Relaxed structures: SnPtS2Se2

In a sheet of SnPtS2Se2, every Sn atom was replaced by Ti, V, Nb or Hf. Each began in the structure of SnPtS2Se2, and the atoms and the in-plane lattice relaxed within its symmetry.

A sheet of TiPtS2Se2, unstable to distortion according to a learned potential, relaxed in PBEsol (VASP):
6
Lattice="5.8282 0 0 0 3.5151 0 0 0 16.0929" pbc="T T F"
Se 4.884 1.758 6.459
S 2.013 0 6.713
Ti 0 0 8.046
Pt 2.914 1.758 8.046
S 3.816 0 9.38
Se 0.944 1.758 9.634

A sheet of VPtS2Se2, spin-polarized, unstable to distortion according to a learned potential, relaxed in PBEsol (VASP):
6
Lattice="6.0368 0 0 0 3.4041 0 0 0 16.0775" pbc="T T F"
Se 5.019 1.702 6.522
S 1.985 0 6.753
V 0 0 8.039
Pt 3.018 1.702 8.039
S 4.051 0 9.325
Se 1.018 1.702 9.555

A sheet of NbPtS2Se2, unstable to distortion according to a learned potential, relaxed in PBEsol (VASP):
6
Lattice="6.009 0 0 0 3.5364 0 0 0 16.1391" pbc="T T F"
Se 4.969 1.768 6.471
S 2.054 0 6.752
Nb 0 0 8.07
Pt 3.004 1.768 8.07
S 3.955 0 9.387
Se 1.04 1.768 9.668

A sheet of HfPtS2Se2, relaxed in PBEsol (VASP):
6
Lattice="5.9374 0 0 0 3.6273 0 0 0 16.1576" pbc="T T F"
Se 4.923 1.814 6.438
S 2.14 0 6.737
Hf 0 0 8.079
Pt 2.969 1.814 8.079
S 3.797 0 9.421
Se 1.014 1.814 9.72

A sheet of VPtS2Se2, held on the lattice of SnPtS2Se2, spin-polarized, relaxed in PBEsol (VASP):
6
Lattice="6.3251 0 0 0 3.6649 0 0 0 16.1089" pbc="T T F"
Se 5.273 1.832 6.639
S 2.098 0 6.912
V 0 0 8.054
Pt 3.163 1.832 8.054
S 4.228 0 9.197
Se 1.052 1.832 9.469
